Relaxed structures: InGaSSe

In InGaSSe, every In atom was replaced by Na, Ag or Hg. Each began in the structure of InGaSSe, and the atoms and the lattice relaxed within its symmetry.

NaGaSSe (R3m), relaxed in r2SCAN+D3(BJ) (VASP):
{"group": "R3m", "cell": {"a": 3.661, "c": 40.842}, "sites": [["Ga", "3a", 0, 0, 0.0904], ["Ga", "3a", 0, 0, 0.5909], ["Na", "3a", 0, 0, 0.0041], ["Na", "3a", 0, 0, 0.51], ["S", "3a", 0, 0, 0.2901], ["S", "3a", 0, 0, 0.8914], ["Se", "3a", 0, 0, 0.388], ["Se", "3a", 0, 0, 0.7928]]}

NaGaSSe (R3m), relaxed in rev-vdW-DF2 (VASP):
{"group": "R3m", "cell": {"a": 3.697, "c": 41.382}, "sites": [["Ga", "3a", 0, 0, 0.0905], ["Ga", "3a", 0, 0, 0.5909], ["Na", "3a", 0, 0, 0.0039], ["Na", "3a", 0, 0, 0.5102], ["S", "3a", 0, 0, 0.2899], ["S", "3a", 0, 0, 0.8915], ["Se", "3a", 0, 0, 0.388], ["Se", "3a", 0, 0, 0.7928]]}

NaGaSSe (R3m), relaxed in LDA (CP2K):
{"group": "R3m", "cell": {"a": 3.641, "c": 40.82}, "sites": [["Ga", "3a", 0, 0, 0.0905], ["Ga", "3a", 0, 0, 0.5907], ["Na", "3a", 0, 0, 0.004], ["Na", "3a", 0, 0, 0.5104], ["S", "3a", 0, 0, 0.2896], ["S", "3a", 0, 0, 0.8916], ["Se", "3a", 0, 0, 0.3881], ["Se", "3a", 0, 0, 0.7928]]}

AgGaSSe (R3m), unstable to distortion according to a learned potential, relaxed in r2SCAN+D3(BJ) (VASP):
{"group": "R3m", "cell": {"a": 3.551, "c": 44.515}, "sites": [["Ag", "3a", 0, 0, 0.0274], ["Ag", "3a", 0, 0, 0.4975], ["Ga", "3a", 0, 0, 0.4419], ["Ga", "3a", 0, 0, 0.9533], ["S", "3a", 0, 0, 0.0815], ["S", "3a", 0, 0, 0.6546], ["Se", "3a", 0, 0, 0.2018], ["Se", "3a", 0, 0, 0.5843]]}

AgGaSSe (R3m), unstable to distortion according to a learned potential, relaxed in rev-vdW-DF2 (VASP):
{"group": "R3m", "cell": {"a": 3.578, "c": 44.802}, "sites": [["Ag", "3a", 0, 0, 0.5025], ["Ag", "3a", 0, 0, 0.9728], ["Ga", "3a", 0, 0, 0.0462], ["Ga", "3a", 0, 0, 0.558], ["S", "3a", 0, 0, 0.3452], ["S", "3a", 0, 0, 0.9188], ["Se", "3a", 0, 0, 0.4167], ["Se", "3a", 0, 0, 0.7974]]}

AgGaSSe (R3m), unstable to distortion according to a learned potential, relaxed in LDA (CP2K):
{"group": "R3m", "cell": {"a": 3.519, "c": 43.852}, "sites": [["Ag", "3a", 0, 0, 0.0268], ["Ag", "3a", 0, 0, 0.4978], ["Ga", "3a", 0, 0, 0.4419], ["Ga", "3a", 0, 0, 0.9537], ["S", "3a", 0, 0, 0.0811], ["S", "3a", 0, 0, 0.6552], ["Se", "3a", 0, 0, 0.2026], ["Se", "3a", 0, 0, 0.5832]]}

HgGaSSe (R3m), relaxed in rev-vdW-DF2 (VASP):
{"group": "R3m", "cell": {"a": 3.75, "c": 47.364}, "sites": [["Ga", "3a", 0, 0, 0.0542], ["Ga", "3a", 0, 0, 0.56], ["Hg", "3a", 0, 0, 0.0006], ["Hg", "3a", 0, 0, 0.5066], ["S", "3a", 0, 0, 0.3049], ["S", "3a", 0, 0, 0.9148], ["Se", "3a", 0, 0, 0.4131], ["Se", "3a", 0, 0, 0.8036]]}

HgGaSSe (R3m), relaxed in LDA (CP2K):
{"group": "R3m", "cell": {"a": 3.699, "c": 45.902}, "sites": [["Ga", "3a", 0, 0, 0.0543], ["Ga", "3a", 0, 0, 0.5601], ["Hg", "3a", 0, 0, 0.5059], ["Hg", "3a", 0, 0, 0.9999], ["S", "3a", 0, 0, 0.3047], ["S", "3a", 0, 0, 0.9154], ["Se", "3a", 0, 0, 0.4136], ["Se", "3a", 0, 0, 0.8038]]}

HgGaSSe (R3m), held on the lattice of InGaSSe, relaxed in r2SCAN+D3(BJ) (VASP):
{"group": "R3m", "cell": {"a": 3.798, "c": 48.557}, "sites": [["Ga", "3a", 0, 0, 0.0534], ["Ga", "3a", 0, 0, 0.5588], ["Hg", "3a", 0, 0, 0.001], ["Hg", "3a", 0, 0, 0.5069], ["S", "3a", 0, 0, 0.3086], ["S", "3a", 0, 0, 0.9122], ["Se", "3a", 0, 0, 0.4101], ["Se", "3a", 0, 0, 0.8068]]}

HgGaSSe (R3m), held on the lattice of InGaSSe, relaxed in rev-vdW-DF2 (VASP):
{"group": "R3m", "cell": {"a": 3.829, "c": 48.345}, "sites": [["Ga", "3a", 0, 0, 0.4411], ["Ga", "3a", 0, 0, 0.9459], ["Hg", "3a", 0, 0, 0.4939], ["Hg", "3a", 0, 0, 0.9991], ["S", "3a", 0, 0, 0.0871], ["S", "3a", 0, 0, 0.6923], ["Se", "3a", 0, 0, 0.1947], ["Se", "3a", 0, 0, 0.5882]]}

HgGaSSe (R3m), held on the lattice of InGaSSe, relaxed in LDA (CP2K):
{"group": "R3m", "cell": {"a": 3.762, "c": 47.309}, "sites": [["Ga", "3a", 0, 0, 0.0536], ["Ga", "3a", 0, 0, 0.5592], ["Hg", "3a", 0, 0, 0.0002], ["Hg", "3a", 0, 0, 0.5061], ["S", "3a", 0, 0, 0.3075], ["S", "3a", 0, 0, 0.9135], ["Se", "3a", 0, 0, 0.4116], ["Se", "3a", 0, 0, 0.8061]]}
